Orthorhombic HfZr2CoNi2Al3 from first principles

This crystal was built from Zr3CoNi2Al3 (P-62m) by replacing 33.3% of the Zr by Hf in an ordered pattern.

Method
Structure relaxed by r2SCAN in our DFT code. Relaxed separately: the hybrid HSE06 (our DFT code), PBEsol (our DFT code) and the machine-learned potential SevenNet-0.

Computing times, on virtual CPUs of a shared AMD EPYC server
Method | k-points | One run
r2SCAN (our DFT code) | 5×5×9 | 76 s on 1 CPU
r2SCAN (VASP) | 5×5×9 | not given
PBEsol (our DFT code) | 5×5×9 | 52 s on 1 CPU
r2SCAN (our DFT code, second run) | 5×5×9 | 55 s on 1 CPU
HISS (our DFT code) | 5×5×9 | 65 s on 6 CPUs
HSE06 (our DFT code) | 5×5×9 | 68 s on 6 CPUs
SevenNet-0 | n/a | under 1 s on 1 CPU
One run is the wall time to compute the 9-atom cell from scratch, at fixed geometry with those k-points, plus any analysis of its bands, orbitals and charges, which differs between methods.

r2SCAN: This metal's shear constants change too much with the k-mesh or smearing to give. The properties listed below are for a state with no moment on Co or Ni. HSE06 tends to make a metal's bands too wide and its moments too large, so a GGA is often nearer to measurement. The density of states is a broadened average over interpolated bands, and can be 20% or more from the value at the Fermi level itself.

Structure
The crystal is orthorhombic (Amm2). Its primitive cell in extended XYZ format, in Å:
9
Lattice="6.8173 0 0 -3.4087 5.8776 0 0 0 3.5116" pbc="T T T"
Al 5.128 0 1.756
Al 0.846 1.448 1.756
Al -2.562 4.43 1.756
Co 0.014 0 0
Ni -0.004 3.935 1.756
Ni 3.404 1.943 1.756
Hf 2.78 0 0
Zr 2.014 3.47 0
Zr -1.395 2.407 0

Properties
Property | Method and value
Formation energy (eV/atom) | r2SCAN gives −0.610, HSE06 gives −0.573, PBEsol gives −0.622, SevenNet-0 gives −0.634
Volume per atom (Å³) | r2SCAN gives 15.63, HSE06 gives 15.57, PBEsol gives 15.39, SevenNet-0 gives 15.88
Bulk modulus (GPa) | r2SCAN gives 152, PBEsol gives 152, SevenNet-0 gives 120
Density of states within 0.4 eV of E_F (states/eV per atom) | r2SCAN gives 0.62, HSE06 gives 0.45, PBEsol gives 0.69

It has no band gap in r2SCAN. It has none in HISS or HSE06 either.

Stability
At 0 K, PBEsol finds no imaginary vibration at the zone centre.